Relaxed structures: MgRuAs

In MgRuAs, one As atom in 8 was replaced by Al or Sn. All runs used one cell of 24 atoms, in which the atoms and the lattice relaxed.

Al substituting for As in MgRuAs (Pnma), 1 in 8, relaxed in r2SCAN:
24
Lattice="-6.6725 -4.0634 0.0133 6.6725 -4.0634 -0.0133 -0.0143 4.0634 7.1567" pbc="T T T"
Ru -2.352 -3.048 0.286
Ru 4.327 -3.048 0.286
As -4.759 -3.048 0.941
As 1.941 -3.048 0.998
Mg -0.111 -5.055 1.205
Mg -0.111 -1.04 1.205
Mg -3.411 -1.049 2.397
Mg 3.262 -0.982 2.384
As 5.268 -3.048 2.556
Al -1.363 -3.048 2.664
Ru 0.997 1.016 3.23
Ru 1.07 -3.048 3.292
Ru -1.012 -5.157 3.931
Ru -1.012 -0.938 3.931
As 1.385 -1.002 4.542
As -5.288 -1.029 4.556
Mg 3.429 -3.048 4.743
Mg -3.253 -3.048 4.768
Mg 0.024 -3.048 5.9
Mg 0.098 1.016 5.986
As -1.965 -1.02 6.189
As 4.708 -1.012 6.176
Ru 2.316 -0.994 6.85
Ru -4.356 -1.038 6.863

Al substituting for As in MgRuAs (Pnma), 1 in 8, relaxed in PBEsol:
24
Lattice="-6.6427 -4.0592 0.0118 6.6427 -4.0592 -0.0118 -0.0127 4.0592 7.1276" pbc="T T T"
Ru -2.349 -3.044 0.283
Ru 4.304 -3.044 0.287
As -4.735 -3.044 0.938
As 1.932 -3.044 0.994
Mg -0.101 -5.047 1.205
Mg -0.101 -1.041 1.205
Mg -3.389 -1.041 2.382
Mg 3.254 -0.988 2.371
As 5.251 -3.044 2.543
Al -1.366 -3.044 2.651
Ru 0.993 1.015 3.213
Ru 1.056 -3.044 3.279
Ru -1.002 -5.154 3.918
Ru -1.002 -0.934 3.918
As -5.263 -1.028 4.536
As 1.38 -1.002 4.524
Mg 3.41 -3.044 4.726
Mg -3.249 -3.044 4.755
Mg 0.028 -3.044 5.882
Mg 0.089 1.015 5.955
As -1.955 -1.019 6.164
As 4.688 -1.011 6.152
Ru -4.333 -1.036 6.831
Ru 2.31 -0.993 6.82

Sn substituting for As in MgRuAs (Pnma), 1 in 8, relaxed in r2SCAN:
24
Lattice="-6.7022 -4.0945 -0.0152 6.7022 -4.0945 0.0152 0.0163 4.0945 7.2123" pbc="T T T"
Ru -2.368 -3.071 0.192
Ru 4.366 -3.071 0.279
As -4.736 -3.071 0.932
As 1.952 -3.071 0.993
Mg -0.07 -5.138 1.189
Mg -0.07 -1.003 1.189
Mg 3.214 -1.074 2.432
Mg -3.488 -0.973 2.417
As 5.326 -3.071 2.528
Sn -1.439 -3.071 2.698
Ru 1.042 1.024 3.248
Ru 1.145 -3.071 3.357
Ru -0.974 -5.306 3.98
Ru -0.974 -0.836 3.98
As -5.295 -1.043 4.583
As 1.407 -1.004 4.598
Mg 3.499 -3.071 4.785
Mg -3.379 -3.071 4.889
Mg 0.091 -3.071 5.961
Mg 0.124 1.024 6.048
As -1.945 -1.042 6.218
As 4.757 -1.005 6.234
Ru -4.346 -1.045 6.901
Ru 2.357 -1.002 6.916

Sn substituting for As in MgRuAs (Pnma), 1 in 8, relaxed in PBEsol:
24
Lattice="-6.6696 -4.0915 -0.0179 6.6696 -4.0915 0.0179 0.0192 4.0915 7.1782" pbc="T T T"
Ru -2.363 -3.069 0.191
Ru 4.335 -3.069 0.285
As -4.713 -3.069 0.922
As 1.938 -3.069 0.988
Mg -0.06 -5.126 1.193
Mg -0.06 -1.011 1.193
Mg 3.212 -1.075 2.413
Mg -3.457 -0.97 2.395
As 5.305 -3.069 2.519
Sn -1.442 -3.069 2.687
Ru 1.037 1.023 3.227
Ru 1.129 -3.069 3.339
Ru -0.962 -5.299 3.962
Ru -0.962 -0.839 3.962
As -5.265 -1.041 4.557
As 1.405 -1.005 4.575
Mg 3.475 -3.069 4.767
Mg -3.367 -3.069 4.871
Mg 0.089 -3.069 5.936
Mg 0.118 1.023 6.012
As -1.931 -1.042 6.19
As 4.738 -1.004 6.208
Ru -4.318 -1.045 6.863
Ru 2.352 -1.001 6.88
